Computed properties of Cs4MnCoS4 (I222)

This crystal was derived from Cs2MnS2 (Ibam) by replacing 50% of the Mn by Co in an ordered pattern.

Method
PBE: plane-wave DFT (GPAW), gave the structure
PBEsol+U: plane-wave DFT (Quantum ESPRESSO; U = 4 eV on Co 3d and 4 eV on Mn 3d with atomic projectors), at the PBE geometry
MACE-MPA-0: machine-learned potential, relaxed for itself

Computing times, on virtual CPUs of a shared server
Method | k-points | One run
PBE (GPAW) | 5×5×5 | not given
PBEsol+U (Quantum ESPRESSO) | 5×5×5 | 6.8 min on 12 CPUs
r2SCAN (Quantum ESPRESSO) | 5×5×5 | 28 min on 16 CPUs
MACE-MPA-0 | n/a | under 1 s on 1 CPU
One run is the wall time to compute the 10-atom cell from scratch, at fixed geometry with those k-points, plus any analysis of its bands, orbitals and charges, which differs between methods.

The formation energy's elemental references include antiferromagnetic fcc Mn and the S8 molecule. The spins were started parallel, and another order may lie lower.

Structure
data_Cs4MnCoS4
_symmetry_space_group_name_H-M 'I222'
_symmetry_Int_Tables_number 23
_cell_length_a 6.402
_cell_length_b 7.435
_cell_length_c 13.987
_cell_angle_alpha 90
_cell_angle_beta 90
_cell_angle_gamma 90
loop_
_atom_site_label
_atom_site_fract_x
_atom_site_fract_y
_atom_site_fract_z
S1 0.2406 0.1673 0.0923
Co1 0 0 0
Mn1 0.5 0 0
Cs1 0.2482 0.1685 0.3521

Properties
Property | Method and value
Band gap (eV) | PBE gives 0.47, PBEsol+U gives 1.75
Formation energy (eV/atom) | PBE gives −0.863, MACE-MPA-0 gives −0.894
Spin moment per atom (μB) | PBE gives 0.80, PBEsol+U gives 0.80
Volume per atom (Å³) | PBE gives 33.29, MACE-MPA-0 gives 33.18
Bulk modulus (GPa) | MACE-MPA-0 gives 18
Shear modulus (GPa) | MACE-MPA-0 gives 7

In PBE the valence edge is mainly Mn d and S p; the conduction edge is mainly Co d. In VASP, PBE gives a band gap of 0.17 eV.

Stability
At 0 K, local-orbital PBE in the program SIESTA finds no imaginary vibration at the zone centre.